Relaxed structures: BP

In BP, one P atom in 27 was replaced by O, Si or S. All runs used one cell of 54 atoms, in which the atoms and the lattice relaxed.

O substituting for P in BP (F-43m), 1 in 27, spin-polarized, relaxed in r2SCAN (VASP):
{"group": "R3m", "cell": {"a": 9.544, "c": 23.664}, "sites": [["B", "3a", 0, 0, 0.002], ["B", "3a", 0, 0, 0.3347], ["B", "3a", 0, 0, 0.656], ["B", "9b", 0.1092, 0.5546, 0.2221], ["B", "9b", 0.1108, 0.5554, 0.5583], ["B", "9b", 0.111, 0.5555, 0.8904], ["B", "9b", 0.1969, 0.0984, 0.7805], ["B", "9b", 0.2217, 0.1109, 0.1128], ["B", "9b", 0.222, 0.111, 0.4457], ["B", "18c", 0.0004, 0.332, 0.6681], ["O", "3a", 0, 0, 0.7692], ["P", "3a", 0, 0, 0.085], ["P", "3a", 0, 0, 0.4178], ["P", "9b", 0.1106, 0.5553, 0.9736], ["P", "9b", 0.1107, 0.5553, 0.6411], ["P", "9b", 0.1107, 0.5554, 0.3053], ["P", "9b", 0.2193, 0.1096, 0.863], ["P", "9b", 0.222, 0.4441, 0.1952], ["P", "9b", 0.2221, 0.4441, 0.8627], ["P", "18c", 0.0021, 0.3276, 0.7511]]}

O substituting for P in BP (F-43m), 1 in 27, spin-polarized, relaxed in PBEsol (VASP):
{"group": "R3m", "cell": {"a": 9.521, "c": 23.591}, "sites": [["B", "3a", 0, 0, 0.3453], ["B", "3a", 0, 0, 0.6669], ["B", "3a", 0, 0, 0.9996], ["B", "9b", 0.0979, 0.1957, 0.2216], ["B", "9b", 0.1109, 0.2218, 0.8888], ["B", "9b", 0.1111, 0.2222, 0.556], ["B", "9b", 0.2213, 0.4427, 0.1129], ["B", "9b", 0.2221, 0.4441, 0.7767], ["B", "9b", 0.2222, 0.4444, 0.4446], ["B", "18c", 0.0014, 0.3344, 0.0001], ["O", "3a", 0, 0, 0.2338], ["P", "3a", 0, 0, 0.5838], ["P", "3a", 0, 0, 0.9167], ["P", "9b", 0.1095, 0.219, 0.1388], ["P", "9b", 0.1107, 0.5553, 0.1398], ["P", "9b", 0.1107, 0.5554, 0.4723], ["P", "9b", 0.2217, 0.4434, 0.0295], ["P", "9b", 0.222, 0.4439, 0.3614], ["P", "9b", 0.222, 0.444, 0.6938], ["P", "18c", 0.0079, 0.3395, 0.9171]]}

Si substituting for P in BP (F-43m), 1 in 27, spin-polarized, relaxed in r2SCAN (VASP):
{"group": "F-43m", "cell": {"a": 13.609}, "sites": [["B", "4a", 0, 0, 0], ["B", "16e", 0.1647, 0.1647, 0.3353], ["B", "16e", 0.1667, 0.1667, 0.6667], ["B", "24f", 0, 0, 0.3329], ["B", "48h", 0.0002, 0.1667, 0.1667], ["P", "16e", 0.0833, 0.0833, 0.5833], ["P", "16e", 0.0834, 0.0834, 0.9166], ["P", "24g", 0.0832, 0.25, 0.75], ["P", "48h", 0.0835, 0.0835, 0.2506], ["Si", "4c", 0.25, 0.25, 0.25]]}

S substituting for P in BP (F-43m), 1 in 27, relaxed in r2SCAN (VASP):
{"group": "F-43m", "cell": {"a": 13.591}, "sites": [["B", "4a", 0, 0, 0], ["B", "16e", 0.1654, 0.1654, 0.6654], ["B", "16e", 0.1667, 0.1667, 0.3333], ["B", "24f", 0, 0, 0.3339], ["B", "48h", 0.0003, 0.1667, 0.1667], ["P", "16e", 0.0833, 0.0833, 0.0833], ["P", "16e", 0.0835, 0.0835, 0.4165], ["P", "24g", 0.0835, 0.25, 0.25], ["P", "48h", 0.0831, 0.0831, 0.7508], ["S", "4d", 0.25, 0.25, 0.75]]}

S substituting for P in BP (F-43m), 1 in 27, relaxed in LDA (GPAW):
{"group": "F-43m", "cell": {"a": 13.466}, "sites": [["B", "4a", 0, 0, 0], ["B", "16e", 0.1661, 0.1661, 0.3339], ["B", "16e", 0.1667, 0.1667, 0.6667], ["B", "24f", 0, 0, 0.3339], ["B", "48h", 0.0003, 0.1667, 0.8333], ["P", "16e", 0.0833, 0.0833, 0.9167], ["P", "16e", 0.0835, 0.0835, 0.5835], ["P", "24g", 0.0835, 0.25, 0.75], ["P", "48h", 0.0831, 0.0831, 0.2491], ["S", "4c", 0.25, 0.25, 0.25]]}
